Crystal record: CrNi5Cu2 (I4/mmm)

The starting structure is a calculated one from the Alexandria database (agm005900268).

Structure relaxed by r2SCAN in our DFT code. Also run on that structure: PBEsol+SOC (VASP). Relaxed separately: the hybrid HSE06 (our DFT code) and PBEsol (our DFT code).

Computing times, on virtual CPUs of a shared AMD EPYC server
Method | k-points | One run
r2SCAN (our DFT code) | 10×10×10 | 2.2 min on 1 CPU
PBEsol (our DFT code) | 10×10×10 | 94 s on 1 CPU
PBEsol+SOC (VASP) | 10×10×10 | not given
r2SCAN (our DFT code, second run) | 10×10×10 | 88 s on 1 CPU
HSE06 (our DFT code) | 8×8×8 | 49 s on 16 CPUs
PBEsol+DMFT (w2dynamics) | 10×10×10 | not given
One run is the wall time to compute the 8-atom cell from scratch, at fixed geometry with those k-points, plus any analysis of its bands, orbitals and charges, which differs between methods. DMFT's k-points and times are for primitive cells, which can have fewer atoms, and one run covers its bands and all the iterations of its loop.

r2SCAN tends to overstate a metal's moments. HSE06 tends to make a metal's bands too wide and its moments too large, so a GGA is often nearer to measurement. The density of states is a broadened average over interpolated bands, and can be 20% or more from the value at the Fermi level itself. Bulk CrNi5Cu2 was computed with parallel spins. At its relaxed geometry under PBEsol, the lower of two antiparallel starts ends within 15 meV per magnetic atom, so the true order is left open. That test may not hold for r2SCAN, which finds much larger moments.

Property | r2SCAN | HSE06 | PBEsol | PBEsol+SOC
Formation energy (eV/atom) | 0.038 | n/a | 0.000 | n/a
Spin moment per atom (μB) | 0.53 | 0.87 | 0.15 | 0.17
Volume per atom (Å³) | 10.94 | n/a | 10.66 | n/a
Bulk modulus (GPa) | 194 | n/a | 217 | n/a
Density of states at E_F (states/eV per atom) | 0.82 | 0.27 | 1.14 | 1.18
Shear modulus (GPa) | 91 | n/a | 97 | n/a

It has no band gap in r2SCAN, and the states at the Fermi level are mainly Ni d. It has none in HSE06 either. Dynamical mean-field theory (PBEsol+DMFT in w2dynamics; U = 4.5 eV and J = 0.7 eV on Cr d; U = 8.5 eV and J = 0.93 eV on Ni d) describes the paramagnet at 600 K. Such results depend on U and J. The paramagnet is a metal whose carriers scatter strongly off the large moments of Cr, so no mass enhancement is given. It has unscreened d moments of up to 2.3 μB.

At 0 K, PBEsol finds no imaginary vibration at the zone centre. In r2SCAN it is unstable against its elements.

The crystal is tetragonal (I4/mmm). Its primitive cell in POSCAR format:
CrNi5Cu2
1.0
-3.5351 0 0
0 3.5351 0
1.7676 -1.7676 -7.0013
Cr Ni Cu
1 5 2
Direct
0 0 0
0.5 0.5 0
0.8765 0.3765 0.7529
0.1235 0.6235 0.2471
0.3765 0.8765 0.7529
0.6235 0.1235 0.2471
0.7492 0.7492 0.4984
0.2508 0.2508 0.5016